Relaxed structures: V2OF4

In V2OF4, one V atom in 8 was replaced by Ti or Sn. All runs used one cell of 28 atoms, in which the atoms and the lattice relaxed.

V2OF4 (P-1), spin-polarized, relaxed in HSE06:
{"group": "P-1", "cell": {"a": 4.848, "b": 5.578, "c": 6.743, "alpha": 102.81, "beta": 111.06, "gamma": 90.0}, "sites": [["F", "2i", 0.1263, 0.628, 0.4025], ["F", "2i", 0.2762, 0.1279, 0.4025], ["F", "2i", 0.3085, 0.0435, 0.7723], ["F", "2i", 0.4636, 0.5435, 0.7722], ["O", "2i", 0.1303, 0.7499, 0], ["V", "2i", 0.1098, 0.7187, 0.7294], ["V", "2i", 0.3806, 0.7813, 0.2706]]}

V2OF4 (started in P-1), spin-polarized, relaxed in PBEsol (doubtful: it relaxed to a cell whose proportions differ from the given one's by over 8%):
{"group": "C2/c", "cell": {"a": 12.564, "b": 4.826, "c": 5.501, "beta": 104.06}, "sites": [["F", "8f", 0.1161, 0.4105, 0.9537], ["F", "8f", 0.2001, 0.0852, 0.6303], ["O", "4e", 0, 0.1505, 0.25], ["V", "8f", 0.1364, 0.2463, 0.2836]]}

V2OF4 (P-1), spin-polarized, relaxed in r2SCAN:
{"group": "P-1", "cell": {"a": 4.823, "b": 5.526, "c": 6.751, "alpha": 103.29, "beta": 110.92, "gamma": 90.0}, "sites": [["F", "2i", 0.1165, 0.631, 0.4035], ["F", "2i", 0.2871, 0.131, 0.4035], ["F", "2i", 0.2975, 0.0474, 0.7714], ["F", "2i", 0.4737, 0.5474, 0.7714], ["O", "2i", 0.1424, 0.7501, 0.0001], ["V", "2i", 0.1077, 0.7178, 0.7283], ["V", "2i", 0.3795, 0.7822, 0.2717]]}

Ti substituting for V in V2OF4 (P-1), 1 in 8, spin-polarized, relaxed in HSE06:
28
Lattice="-6.3729 -2.4678 -0.05 1.3448 4.8979 -5.4139 1.3109 -4.8849 -5.4108" pbc="T T T"
V 0.699 -1.174 -9.693
O -4.013 -3.12 -9.567
F -0.378 0.438 -8.828
F -2.828 -0.362 -8.368
F 0.427 -2.054 -8.049
F -2.052 -2.807 -7.484
V -0.163 -3.686 -6.987
V 0.034 1.208 -6.962
O -4.67 -1.797 -6.824
V -3.009 -1.238 -6.619
F -1.023 -0.362 -6.142
F -3.587 -4.597 -5.642
F -3.473 0.362 -5.634
F -0.212 -2.789 -5.174
F -0.099 2.056 -5.213
F -2.677 -2.093 -4.752
F -2.652 2.82 -4.82
V -0.654 -1.193 -4.256
O -5.365 -3.107 -4.077
V -3.687 -3.642 -3.898
V -3.657 1.24 -3.904
F -1.771 0.312 -3.488
F -4.23 -0.363 -2.831
F -0.856 -2.06 -2.485
F -3.346 -2.796 -2.013
O -5.971 -1.867 -1.384
Ti -4.447 -1.302 -1.198
F -2.438 -0.447 -0.642

Ti substituting for V in V2OF4 (P-1), 1 in 8, spin-polarized, relaxed in PBEsol (doubtful: it relaxed to a cell whose proportions differ from the given one's by over 8%):
28
Lattice="-6.3121 -2.4303 -0.0192 1.3467 4.8519 -5.3444 1.337 -4.844 -5.3397" pbc="T T T"
F -1.266 -2.025 -10.041
V 0.709 -1.174 -9.545
O -3.949 -3.145 -9.382
F -0.327 0.417 -8.713
F -2.753 -0.419 -8.257
F 0.47 -1.985 -7.815
F -1.991 -2.825 -7.328
V -0.077 -3.634 -6.875
V 0.025 1.193 -6.864
O -4.618 -1.695 -6.695
V -2.953 -1.223 -6.503
F -0.996 -0.406 -6.036
F -3.461 -4.498 -5.552
F -3.436 0.438 -5.614
F -0.175 -2.831 -5.085
F -0.166 2.004 -5.11
F -2.623 -2.013 -4.656
V -0.639 -1.188 -4.191
O -5.298 -3.138 -4.009
V -3.6 1.235 -3.853
V -3.615 -3.613 -3.82
F -1.702 0.389 -3.403
F -4.144 -0.399 -2.885
F -0.862 -2.004 -2.444
F -3.286 -2.826 -1.96
O 0.328 0.687 -1.354
Ti -4.353 -1.257 -1.19
F -2.354 -0.413 -0.683

Ti substituting for V in V2OF4 (P-1), 1 in 8, spin-polarized, relaxed in r2SCAN:
28
Lattice="-6.3475 -2.4415 -0.009 1.3717 4.8512 -5.3653 1.3415 -4.8363 -5.3594" pbc="T T T"
F -1.246 -2.008 -10.075
V 0.734 -1.159 -9.568
O -3.971 -3.119 -9.406
F -0.333 0.418 -8.749
F -2.771 -0.414 -8.288
F 0.505 -1.984 -7.848
F -1.985 -2.821 -7.347
V -0.082 -3.644 -6.888
V 0.038 1.183 -6.879
O -4.631 -1.732 -6.711
V -2.969 -1.234 -6.531
F -1.01 -0.41 -6.061
F -3.503 -4.495 -5.602
F -3.462 0.427 -5.635
F -0.153 -2.823 -5.074
F -0.134 2.005 -5.114
F -2.612 -2.012 -4.67
V -0.63 -1.175 -4.197
O -5.333 -3.112 -4.021
V -3.608 1.238 -3.864
V -3.633 -3.604 -3.839
F -1.721 0.379 -3.431
F -4.166 -0.418 -2.879
F -0.855 -2.006 -2.447
F -3.293 -2.82 -1.952
O -5.973 -1.809 -1.356
Ti -4.385 -1.272 -1.187
F -2.391 -0.435 -0.67

Sn substituting for V in V2OF4 (P-1), 1 in 8, spin-polarized, relaxed in HSE06:
28
Lattice="-6.5047 -2.3459 -0.0375 1.2584 4.9833 -5.4402 1.4961 -5.0208 -5.4129" pbc="T T T"
F -1.126 -2.074 -9.84
V 0.822 -1.227 -9.671
O -3.983 -3.048 -9.612
F -0.117 0.213 -8.763
F -3.062 -0.338 -8.434
F 0.699 -2.193 -7.896
F -2.032 -2.747 -7.407
V 0.043 1.192 -7.023
V 0.009 -3.687 -6.942
O -4.773 -1.608 -6.751
V -3.084 -1.133 -6.605
F -1.046 -0.339 -6.067
F -0.944 -5.1 -5.963
F -3.489 0.554 -5.686
F -3.618 -4.542 -5.611
F -0.322 2.222 -5.389
F -0.11 -2.698 -5.336
F -2.701 -1.997 -4.761
V -0.706 -1.149 -4.245
V -3.877 -3.677 -3.969
O 0.991 -0.65 -3.943
V -3.807 1.452 -3.919
F -1.914 0.5 -3.289
F -4.415 -0.191 -3.147
F -0.822 -2.123 -2.601
F -3.047 -3.222 -2.308
O -0.128 0.542 -1.386
Sn -4.448 -1.32 -1.316

Sn substituting for V in V2OF4 (P-1), 1 in 8, spin-polarized, relaxed in PBEsol (doubtful: it relaxed to a cell whose proportions differ from the given one's by over 8%):
28
Lattice="-6.4344 -2.3295 -0.0417 1.272 4.8615 -5.3754 1.4576 -4.9334 -5.3934" pbc="T T T"
F -1.141 -2.036 -9.745
V 0.765 -1.227 -9.601
O -3.966 -3.102 -9.511
F -0.156 0.301 -8.732
F -2.86 -0.39 -8.375
F 0.667 -2.127 -7.828
F -2.021 -2.836 -7.385
V -0.063 -3.639 -6.912
V 0.077 1.167 -6.945
O -4.688 -1.559 -6.713
V -2.985 -1.144 -6.558
F -0.993 -0.38 -6.08
F -0.982 -5.097 -5.92
F -3.428 0.569 -5.66
F -3.655 -4.385 -5.629
F -0.159 -2.723 -5.255
F -0.274 2.085 -5.258
F -2.64 -2.006 -4.723
V -0.694 -1.143 -4.204
O -5.39 -3.059 -3.991
V -3.763 -3.592 -3.921
V -3.765 1.346 -3.895
F -1.878 0.435 -3.333
F -4.377 -0.34 -3.23
F -0.78 -2.031 -2.485
F -3.046 -3.077 -2.191
O -0.154 0.425 -1.419
Sn -4.495 -1.318 -1.281

Sn substituting for V in V2OF4 (P-1), 1 in 8, spin-polarized, relaxed in r2SCAN:
28
Lattice="-6.443 -2.3119 -0.0372 1.2627 4.8662 -5.4019 1.481 -4.9447 -5.4178" pbc="T T T"
F -1.122 -2.028 -9.772
O -3.956 -3.06 -9.559
V 0.776 -1.217 -9.646
F -0.174 0.315 -8.79
F -2.881 -0.389 -8.424
F 0.674 -2.11 -7.842
F -1.991 -2.844 -7.4
V 0.081 1.157 -6.979
V -0.041 -3.636 -6.939
O -4.71 -1.588 -6.741
V -2.985 -1.15 -6.587
F -1.01 -0.375 -6.12
F -0.983 -5.083 -5.969
F -3.626 -4.414 -5.653
F -3.455 0.564 -5.671
F -0.107 -2.719 -5.286
F -0.282 2.093 -5.294
F -2.623 -2.008 -4.728
V -0.69 -1.127 -4.218
O -5.347 -3.023 -4.001
V -3.75 -3.598 -3.946
V -3.783 1.37 -3.904
F -1.91 0.457 -3.335
F -4.425 -0.311 -3.186
F -0.741 -2.044 -2.489
F -3.029 -3.076 -2.227
O -0.169 0.441 -1.458
Sn -4.495 -1.32 -1.286
